Relaxed structures: La3Si2

Biaxial strain was applied to La3Si2 in the (001) plane. Positive strain is tensile. The atoms and the rest of the lattice relaxed, so that the only stress is the imposed one.

La3Si2 (P4/mbm), -0.8% biaxial strain in the (001) plane, relaxed in r2SCAN (VASP):
{"group": "P4/mbm", "cell": {"a": 7.873, "c": 4.508}, "sites": [["La", "2a", 0, 0, 0], ["La", "4h", 0.1768, 0.3232, 0.5], ["Si", "4g", 0.1084, 0.6084, 0]]}

La3Si2 (P4/mbm), -0.8% biaxial strain in the (001) plane, relaxed in LDA (VASP):
{"group": "P4/mbm", "cell": {"a": 7.71, "c": 4.36}, "sites": [["La", "2a", 0, 0, 0], ["La", "4h", 0.177, 0.323, 0.5], ["Si", "4g", 0.1098, 0.6098, 0]]}

La3Si2 (P4/mbm), -1.6% biaxial strain in the (001) plane, relaxed in r2SCAN (VASP):
{"group": "P4/mbm", "cell": {"a": 7.809, "c": 4.535}, "sites": [["La", "2a", 0, 0, 0], ["La", "4h", 0.1769, 0.3231, 0.5], ["Si", "4g", 0.1087, 0.6087, 0]]}

La3Si2 (P4/mbm), -1.6% biaxial strain in the (001) plane, relaxed in LDA (VASP):
{"group": "P4/mbm", "cell": {"a": 7.648, "c": 4.39}, "sites": [["La", "2a", 0, 0, 0], ["La", "4h", 0.1771, 0.3229, 0.5], ["Si", "4g", 0.11, 0.61, 0]]}

La3Si2 (P4/mbm), -2.4% biaxial strain in the (001) plane, relaxed in r2SCAN (VASP):
{"group": "P4/mbm", "cell": {"a": 7.746, "c": 4.562}, "sites": [["La", "2a", 0, 0, 0], ["La", "4h", 0.1771, 0.3229, 0.5], ["Si", "4g", 0.1089, 0.6089, 0]]}

La3Si2 (P4/mbm), -2.4% biaxial strain in the (001) plane, relaxed in LDA (VASP):
{"group": "P4/mbm", "cell": {"a": 7.586, "c": 4.42}, "sites": [["La", "2a", 0, 0, 0], ["La", "4h", 0.1771, 0.3229, 0.5], ["Si", "4g", 0.1103, 0.6103, 0]]}

La3Si2 (P4/mbm), -2.4% biaxial strain in the (001) plane, other dimensions held, relaxed in r2SCAN (VASP):
{"group": "P4/mbm", "cell": {"a": 7.746, "c": 4.483}, "sites": [["La", "2a", 0, 0, 0], ["La", "4h", 0.1772, 0.3228, 0.5], ["Si", "4g", 0.1089, 0.6089, 0]]}

La3Si2 (P4/mbm), -2.4% biaxial strain in the (001) plane, other dimensions held, relaxed in LDA (VASP):
{"group": "P4/mbm", "cell": {"a": 7.586, "c": 4.331}, "sites": [["La", "2a", 0, 0, 0], ["La", "4h", 0.1774, 0.3226, 0.5], ["Si", "4g", 0.1102, 0.6102, 0]]}
